Tetragonal HfFeGa5 from first principles

This crystal was derived from ScRhGa5 (P4/mmm) by replacing Rh by Fe, then replacing Sc by Hf.

Our DFT code relaxed the cell in r2SCAN, with our DFT code's soft PAW datasets, plane waves to 500 eV, Gaussian smearing of 0.1 eV. A copy was also relaxed with the hybrid HSE06 (our DFT code), PBEsol (our DFT code) and the machine-learned potential PET-OMat-S.

Computing times, on virtual CPUs of a shared AMD EPYC server
Method | k-points | One run
r2SCAN (our DFT code) | 9×9×6 | 48 s on 1 CPU
r2SCAN (GPAW) | 9×9×6 | not given
PBEsol (our DFT code) | 9×9×6 | 35 s on 1 CPU
r2SCAN+rVV10 (our DFT code) | 9×9×6 | 30 s on 1 CPU
TM (VASP) | 9×9×6 | not given
HSE06 (our DFT code) | 7×7×5 | 37 s on 4 CPUs
PET-OMat-S | n/a | under 1 s on 1 CPU
PBEsol+DMFT (w2dynamics) | 10×10×6 | not given
One run is the wall time to compute the 7-atom cell from scratch, at fixed geometry with those k-points, plus any analysis of its bands, orbitals and charges, which differs between methods. DMFT's k-points and times are for primitive cells, which can have fewer atoms, and one run covers its bands and all the iterations of its loop.

The properties listed below are for a state with no moment on Fe. HSE06 tends to make a metal's bands too wide and its moments too large, so a GGA is often nearer to measurement. The density of states is a broadened average over interpolated bands, and can be 20% or more from the value at the Fermi level itself.

Property | Method and value
Formation energy (eV/atom) | r2SCAN gives −0.259, HSE06 gives −0.147, PBEsol gives −0.366, PET-OMat-S gives −0.309
Volume per atom (Å³) | r2SCAN gives 15.71, HSE06 gives 15.79, PBEsol gives 15.53, PET-OMat-S gives 16.22
Bulk modulus (GPa) | HSE06 gives 123, PBEsol gives 123, PET-OMat-S gives 109
Density of states at E_F (states/eV per atom) | r2SCAN gives 0.34, HSE06 gives 0.27, PBEsol gives 0.38
Shear modulus (GPa) | HSE06 gives 67, PBEsol gives 62, PET-OMat-S gives 56
Debye temperature from elasticity (K) | HSE06 gives 366, PBEsol gives 352, PET-OMat-S gives 335

It has no band gap in r2SCAN. It has none in HSE06 either. Dynamical mean-field theory (PBEsol+DMFT in w2dynamics; U = 6.6 eV and J = 0.82 eV on Fe d) describes the paramagnet at 600 K. Such results depend on U and J. The paramagnet is a Fermi liquid. It has a mass enhancement of 1.2 and no large unscreened d moment.

At 0 K, r2SCAN finds no imaginary vibration at the zone centre, though PET-OMat-S finds a vibration that is very soft or unstable.

The crystal is tetragonal (P4/mmm). Its primitive cell in fractional coordinates:
a, b, c = 4.075, 4.075, 6.624 Å; α, β, γ = 90°, 90°, 90°
Hf 0 0 0
Ga 0.5 0.5 0
Ga 0 0.5 0.3068
Ga 0 0.5 0.6932
Ga 0.5 0 0.3068
Ga 0.5 0 0.6932
Fe 0 0 0.5